Crystal record: Zr3Ni4Ge2Si2 (Immm)

The starting structure is a calculated one from the Open Quantum Materials Database.

Method
The geometry is from r2SCAN (our DFT code, 500 eV cutoff) under symmetry constraints. Values from the hybrid HSE06 (our DFT code), PBEsol (our DFT code) and the machine-learned potential PET-OMat-S follow a separate relaxation.

Computing times, on virtual CPUs of a shared AMD EPYC server
Method | k-points | One run
r2SCAN (our DFT code) | 8×8×8 | 2.4 min on 1 CPU
r2SCAN (VASP) | 8×8×8 | not given
PBEsol (our DFT code) | 8×8×8 | 82 s on 1 CPU
r2SCAN (our DFT code, second run) | 8×8×8 | 81 s on 1 CPU
r2SCAN-L (VASP) | 8×8×8 | not given
HSE06 (our DFT code) | 8×8×8 | 74 s on 16 CPUs
HISS (our DFT code) | 8×8×8 | 56 s on 16 CPUs
PET-OMat-S | n/a | under 1 s on 1 CPU
One run is the wall time to compute the 11-atom cell from scratch, at fixed geometry with those k-points, plus any analysis of its bands, orbitals and charges, which differs between methods.

The properties listed below are for a state with no moment on Ni. HSE06 tends to make a metal's bands too wide and its moments too large, so a GGA is often nearer to measurement. The density of states is a broadened average over interpolated bands, and can be 20% or more from the value at the Fermi level itself.

Structure
Orthorhombic, Immm (No. 71), with a = 3.872 Å, b = 6.433 Å, c = 12.831 Å
Si 4i (0, 0, 0.2134)
Ni 8l (0, 0.302, 0.3188)
Ge 4h (0, 0.200, 1/2)
Zr 2a (0, 0, 0), 4j (0, 1/2, 0.1289)

Properties
Property | r2SCAN | HSE06 | PBEsol | PET-OMat-S
Formation energy (eV/atom) | −0.868 | −0.901 | −0.913 | −0.824
Volume per atom (Å³) | 14.53 | 14.44 | 14.29 | 14.75
Bulk modulus (GPa) | n/a | n/a | 177 | 154
Density of states within 0.4 eV of E_F (states/eV per atom) | 0.38 | 0.27 | 0.41 | n/a
Shear modulus (GPa) | n/a | n/a | 110 | 91
Debye temperature from elasticity (K) | n/a | n/a | 520 | 477
Highest phonon at Γ (cm⁻¹) | n/a | n/a | 405 | 387

It has no band gap in r2SCAN, and the states at the Fermi level are mainly Ni d and Zr d. It has none in HSE06 or HISS either.

Stability
At 0 K, PBEsol finds no imaginary vibration at the zone centre.